RuCoCuAl (F-43m)

The starting structure is that of RuCoAl2 (Fm-3m), with 1/2 of the Al replaced by Cu in one ordered arrangement.

How was it computed?
VASP relaxed the cell in PBEsol, with PBE PAW potentials (Al, Co, Cu, Ru_pv), a 500 eV cutoff, Gaussian smearing of 0.1 eV. A copy was also relaxed with the machine-learned potential MACE-MPA-0.

Computing times, on virtual CPUs of a shared server
Method | k-points | One run
PBEsol (VASP) | 12×12×12 | not given
r2SCAN (GPAW) | 12×12×12 | 4.6 min on 2 CPUs
MACE-MPA-0 | n/a | under 1 s on 1 CPU
One run is the wall time to compute the 4-atom cell from scratch, at fixed geometry with those k-points, plus any analysis of its bands, orbitals and charges, which differs between methods.

The plasma energy is the unscreened one, from the bands' slopes on the Fermi surface, which was sampled on a fine grid of its own, and not on the k-mesh. It is not the plasmon's energy, which is shifted by transitions between bands. Among metals that have been measured, Drude fits to optical data mostly come within 10% of such values for simple and noble metals. They are up to about 40% lower for transition metals and their compounds, and lower still for strongly correlated ones. Bulk RuCoCuAl was computed with parallel spins. At its relaxed geometry under PBEsol, the lower of two antiparallel starts ends about 25 meV per magnetic atom higher, and no other order was tried.

What does the calculation predict?
Formation energy (eV/atom): PBEsol gives −0.082, MACE-MPA-0 gives −0.118
Spin moment per atom (μB): PBEsol gives 0.36
Volume per atom (Å³): PBEsol gives 12.10, MACE-MPA-0 gives 12.65
Drude plasma energy (mean over directions), in eV: PBEsol gives 5.17

It has no band gap in PBEsol, and the states at the Fermi level are mainly Co d and Ru d.

What is known of its stability?
At 0 K, PBEsol finds no imaginary vibration at the zone centre, though MACE-MPA-0 finds a vibration that is very soft or unstable.

Where are the atoms?
data_RuCoCuAl
_symmetry_space_group_name_H-M 'F-43m'
_symmetry_Int_Tables_number 216
_cell_length_a 5.786
_cell_length_b 5.786
_cell_length_c 5.786
_cell_angle_alpha 90
_cell_angle_beta 90
_cell_angle_gamma 90
loop_
_atom_site_label
_atom_site_fract_x
_atom_site_fract_y
_atom_site_fract_z
Al1 0.25 0.25 0.25
Co1 0 0 0
Cu1 0.25 0.25 0.75
Ru1 0 0 0.5